Relaxed structures: NbMn2Ga

In NbMn2Ga, the spins of the Mn atoms were started parallel, alternating in sign from one plane of Mn to the next, or absent. The atoms, the lattice and the sizes of the moments relaxed in each state.

NbMn2Ga (Fm-3m), spins ferromagnetic, relaxed in PBEsol (Quantum ESPRESSO):
{"group": "Fm-3m", "cell": {"a": 5.914}, "sites": [["Ga", "4b", 0, 0, 0.5], ["Mn", "8c", 0.25, 0.25, 0.25], ["Nb", "4a", 0, 0, 0]]}

NbMn2Ga (Fm-3m), spins ferromagnetic, relaxed in r2SCAN (our DFT code) (doubtful):
{"group": "Fm-3m", "cell": {"a": 6.21}, "sites": [["Ga", "4b", 0, 0, 0.5], ["Mn", "8c", 0.25, 0.25, 0.25], ["Nb", "4a", 0, 0, 0]]}

NbMn2Ga (Fm-3m), spins ferromagnetic, relaxed in HSE12 (our DFT code) (doubtful):
{"group": "Fm-3m", "cell": {"a": 6.372}, "sites": [["Ga", "4b", 0, 0, 0.5], ["Mn", "8c", 0.25, 0.25, 0.25], ["Nb", "4a", 0, 0, 0]]}

NbMn2Ga (Fm-3m), spins ferromagnetic, relaxed in HSE06 (our DFT code) (doubtful):
{"group": "Fm-3m", "cell": {"a": 6.338}, "sites": [["Ga", "4b", 0, 0, 0.5], ["Mn", "8c", 0.25, 0.25, 0.25], ["Nb", "4a", 0, 0, 0]]}

NbMn2Ga (started in Fm-3m), spins alternating (001) planes, relaxed in PBEsol (Quantum ESPRESSO):
{"group": "I4/mmm", "cell": {"a": 4.17, "c": 5.896}, "sites": [["Ga", "2b", 0, 0, 0.5], ["Mn", "4d", 0, 0.5, 0.25], ["Nb", "2a", 0, 0, 0]]}

NbMn2Ga (started in Fm-3m), spins alternating (110) planes, relaxed in PBEsol (Quantum ESPRESSO):
{"group": "I4/mmm", "cell": {"a": 4.222, "c": 5.818}, "sites": [["Ga", "2b", 0, 0, 0.5], ["Mn", "4d", 0, 0.5, 0.25], ["Nb", "2a", 0, 0, 0]]}

NbMn2Ga (started in Fm-3m), spins alternating (110) planes, relaxed in r2SCAN (our DFT code):
{"group": "I4/mmm", "cell": {"a": 4.304, "c": 6.262}, "sites": [["Ga", "2b", 0, 0, 0.5], ["Mn", "4d", 0, 0.5, 0.25], ["Nb", "2a", 0, 0, 0]]}

NbMn2Ga (started in Fm-3m), spins alternating (110) planes, relaxed in HSE12 (our DFT code):
{"group": "I4/mmm", "cell": {"a": 4.432, "c": 6.43}, "sites": [["Ga", "2b", 0, 0, 0.5], ["Mn", "4d", 0, 0.5, 0.25], ["Nb", "2a", 0, 0, 0]]}

NbMn2Ga (started in Fm-3m), spins alternating (110) planes, relaxed in HSE06 (our DFT code):
{"group": "I4/mmm", "cell": {"a": 4.387, "c": 6.451}, "sites": [["Ga", "2b", 0, 0, 0.5], ["Mn", "4d", 0, 0.5, 0.25], ["Nb", "2a", 0, 0, 0]]}

NbMn2Ga (Fm-3m), spins alternating (111) planes, relaxed in PBEsol (Quantum ESPRESSO):
{"group": "Fm-3m", "cell": {"a": 5.896}, "sites": [["Ga", "4b", 0, 0, 0.5], ["Mn", "8c", 0.25, 0.25, 0.25], ["Nb", "4a", 0, 0, 0]]}

NbMn2Ga (Fm-3m), no spin, relaxed in PBEsol (Quantum ESPRESSO):
{"group": "Fm-3m", "cell": {"a": 5.897}, "sites": [["Ga", "4b", 0, 0, 0.5], ["Mn", "8c", 0.25, 0.25, 0.25], ["Nb", "4a", 0, 0, 0]]}

NbMn2Ga (Fm-3m), no spin, relaxed in r2SCAN (our DFT code):
{"group": "Fm-3m", "cell": {"a": 5.93}, "sites": [["Ga", "4b", 0, 0, 0.5], ["Mn", "8c", 0.25, 0.25, 0.25], ["Nb", "4a", 0, 0, 0]]}

NbMn2Ga (Fm-3m), no spin, relaxed in HSE12 (our DFT code):
{"group": "Fm-3m", "cell": {"a": 5.971}, "sites": [["Ga", "4b", 0, 0, 0.5], ["Mn", "8c", 0.25, 0.25, 0.25], ["Nb", "4a", 0, 0, 0]]}

NbMn2Ga (Fm-3m), no spin, relaxed in HSE06 (our DFT code):
{"group": "Fm-3m", "cell": {"a": 5.916}, "sites": [["Ga", "4b", 0, 0, 0.5], ["Mn", "8c", 0.25, 0.25, 0.25], ["Nb", "4a", 0, 0, 0]]}
